Relaxed structures: Co5Ni3

In Co5Ni3, every Co atom was replaced by Cu, Ru or Ir. Each began in the structure of Co5Ni3, and the atoms and the lattice relaxed within its symmetry.

Ru5Ni3 (Cmmm), relaxed in PBEsol (VASP):
{"group": "Cmmm", "cell": {"a": 7.305, "b": 7.354, "c": 3.67}, "sites": [["Ni", "2b", 0, 0.5, 0], ["Ni", "4j", 0, 0.2454, 0.5], ["Ru", "2a", 0, 0, 0], ["Ru", "4e", 0.25, 0.25, 0], ["Ru", "4h", 0.2459, 0.5, 0.5]]}

Ir5Ni3 (Cmmm), relaxed in PBEsol (VASP):
{"group": "Cmmm", "cell": {"a": 7.3, "b": 7.523, "c": 3.743}, "sites": [["Ir", "2a", 0, 0, 0], ["Ir", "4e", 0.25, 0.25, 0], ["Ir", "4h", 0.2432, 0.5, 0.5], ["Ni", "2b", 0, 0.5, 0], ["Ni", "4j", 0, 0.2468, 0.5]]}

Ru5Ni3 (Cmmm), held on the lattice of Co5Ni3, relaxed in r2SCAN (VASP):
{"group": "Cmmm", "cell": {"a": 6.921, "b": 7.096, "c": 3.466}, "sites": [["Ni", "2b", 0, 0.5, 0], ["Ni", "4h", 0.25, 0, 0.5], ["Ru", "2a", 0, 0, 0], ["Ru", "4e", 0.25, 0.25, 0], ["Ru", "4j", 0, 0.2555, 0.5]]}

Ru5Ni3 (Cmmm), held on the lattice of Co5Ni3, relaxed in PBEsol (VASP):
{"group": "Cmmm", "cell": {"a": 6.885, "b": 6.983, "c": 3.449}, "sites": [["Ni", "2b", 0, 0.5, 0], ["Ni", "4h", 0.2489, 0, 0.5], ["Ru", "2a", 0, 0, 0], ["Ru", "4e", 0.25, 0.25, 0], ["Ru", "4j", 0, 0.2563, 0.5]]}
